Magnetic moments of LaReFeSi2 (Imma)

The starting structure is that of LaRe2Si2 (Imma), with the Re on one of its sites replaced by Fe.

VASP relaxed the atoms and the lattice in PBE, with PBE PAW potentials (Si, Fe_pv, La, Re), a 520 eV cutoff, Gaussian smearing of 0.1 eV and 7×7×7 k-points along the computed cell's own vectors. The spins are collinear and spin–orbit coupling is left out, so no moment has an orbital part. An atom's moment is the part within a sphere round it, so the atoms' moments needn't add up to the cell's. In a test, a search of spin orders like the one below ended with antiparallel spins for three in four known antiferromagnets, and with parallel ones for seven in eight ferromagnets.

Computing times, on virtual CPUs of a shared server
Method | k-points | Work | Runs | Total CPU time
PBE (VASP) | 7×7×7 | 1 cell of 10 atoms, relaxed | 6 | 23 h
A total includes any relaxation, mostly from another method's geometry, and further runs for band edges, spin states, other properties or references, whose cells and meshes can differ.

The PBE formation energy is against the pure elements, each relaxed by the same method, and has no fitted corrections. In a test on known compounds, such values lay typically 0.05 eV per atom from measured enthalpies, and over 0.18 in one case of ten. It doesn't show whether the crystal is stable against other compounds.

The crystal is orthorhombic, Imma (No. 74), with a = 3.914 Å, b = 4.204 Å, c = 21.105 Å. These and the sites are of the conventional cell, and the computed one has 10 atoms.

Element | Site | Position | Spin moment in PBE (μB)
Si | 4e | 0, 1/4, 0.2812 | 0.00
Si | 4e | 0, 1/4, 0.4001 | 0.00
Fe | 4e | 0, 1/4, 0.0365 | 0.32
La | 4e | 0, 3/4, 0.1630 | 0.00
Re | 4e | 0, 1/4, 0.5355 | −0.08

Net spin moment of the 10-atom cell: PBE gives 0.43 μB
Formation energy: PBE gives −0.473 eV/atom
Volume: PBE gives 17.36 Å³ per atom

In PBE the state given has parallel spins, and no gap or one of under 0.1 eV. Its spins started with sizes of 3 μB on Fe. The crystal was first relaxed from a start with parallel spins, and two other patterns of signs were then tried at that geometry. The first state is the one given. The nearest other had antiparallel spins that cancel, and lay 2 meV per atom of Fe above it. So small a difference leaves the true order open. The relaxation kept the symmetry of the atoms and their starting spins. Any distortions of under 0.02 Å were then averaged out.